Relaxed structures: WMoSe2Te2

In WMoSe2Te2, every W atom was replaced by Ti, Nb, Sn or Ta. Each began in the structure of WMoSe2Te2, and the atoms and the lattice relaxed within its symmetry.

TiMoSe2Te2 (P-6m2), relaxed in PBE+D3(BJ) (VASP):
{"group": "P-6m2", "cell": {"a": 3.409, "c": 13.304}, "sites": [["Mo", "1a", 0, 0, 0], ["Se", "2h", "1/3", "2/3", 0.1227], ["Te", "2g", 0, 0, 0.3569], ["Ti", "1d", "1/3", "2/3", 0.5]]}

SnMoSe2Te2 (P-6m2), unstable to distortion according to a learned potential, relaxed in PBE+D3(BJ) (VASP):
{"group": "P-6m2", "cell": {"a": 3.315, "c": 15.134}, "sites": [["Mo", "1a", 0, 0, 0], ["Se", "2h", "1/3", "2/3", 0.11], ["Sn", "1d", "1/3", "2/3", 0.5], ["Te", "2g", 0, 0, 0.3238]]}

TaMoSe2Te2 (P-6m2), relaxed in PBE+D3(BJ) (VASP):
{"group": "P-6m2", "cell": {"a": 3.407, "c": 13.367}, "sites": [["Mo", "1a", 0, 0, 0], ["Se", "2h", "1/3", "2/3", 0.1221], ["Ta", "1d", "1/3", "2/3", 0.5], ["Te", "2g", 0, 0, 0.353]]}
